Relaxed structures: YLiOTe

In YLiOTe, every Te atom was replaced by S or Se. Each began in the structure of YLiOTe, and the atoms and the lattice relaxed within its symmetry.

YLiOSe (P3m1), held on the lattice of YLiOTe, relaxed in PBE (VASP):
{"group": "P3m1", "cell": {"a": 4.055, "c": 6.047}, "sites": [["Li", "1a", 0, 0, 0.533], ["O", "1a", 0, 0, 0.8907], ["Se", "1c", "2/3", "1/3", 0.4244], ["Y", "1c", "2/3", "1/3", 0.9126]]}
